PtPdTl (C2/m)

PtPdTl was built from PtPdIn (C2/m) by replacing In by Tl.

Method
Our DFT code relaxed the cell in r2SCAN, with our DFT code's soft PAW datasets, plane waves to 500 eV, Gaussian smearing of 0.1 eV. A copy was also relaxed with PBEsol (our DFT code), the machine-learned potential PET-OMat-S and optPBE-vdW (VASP).

Computing times, on virtual CPUs of a shared AMD EPYC server
Method | k-points | One run
r2SCAN (our DFT code) | 10×10×7 | 2.3 min on 1 CPU
PBEsol (our DFT code) | 10×10×7 | 58 s on 1 CPU
optPBE-vdW (VASP) | 10×10×7 | not given
PET-OMat-S | n/a | under 1 s on 1 CPU
PBEsol+DMFT (w2dynamics) | 10×10×6 | not given
One run is the wall time to compute the 6-atom cell from scratch, at fixed geometry with those k-points, plus any analysis of its bands, orbitals and charges, which differs between methods. DMFT's k-points and times are for primitive cells, which can have fewer atoms, and one run covers its bands and all the iterations of its loop.

optPBE-vdW is a nonlocal van der Waals functional whose exchange was fitted to molecular dimers. The density of states is a broadened average over interpolated bands, and can be 20% or more from the value at the Fermi level itself.

Structure
{"space_group": "C2/m (No. 12)", "abc_angstrom": [8.941, 4.185, 5.748], "angles": [90, 103.67, 90], "sites": [["Pd", "4i", 0.3286, 0, 0.184], ["Tl", "4i", 0.6534, 0, 0.2998], ["Pt", "2a", 0, 0, 0], ["Pt", "2c", 0, 0, 0.5]]}

Properties
Property | r2SCAN | PBEsol | PET-OMat-S | optPBE-vdW
Formation energy (eV/atom) | −0.142 | −0.117 | −0.105 | −0.071
Volume per atom (Å³) | 17.42 | 16.98 | 17.89 | 18.19
Bulk modulus (GPa) | n/a | 165 | 131 | n/a
Density of states at E_F (states/eV per atom) | 0.31 | 0.33 | n/a | 0.35
Shear modulus (GPa) | n/a | 42 | 33 | n/a
Debye temperature from elasticity (K) | n/a | 209 | 187 | n/a
Highest phonon at Γ (cm⁻¹) | 161 | 171 | 155 | n/a

It has no band gap in r2SCAN. Dynamical mean-field theory (PBEsol+DMFT in w2dynamics; U = 5.1 eV and J = 0.7 eV on Pd d) describes the paramagnet at 600 K. Such results depend on U and J. The paramagnet is a Fermi liquid. It has a mass enhancement of 1.0 and no large unscreened d moment.

Stability
At 0 K, r2SCAN finds no imaginary vibration at the zone centre.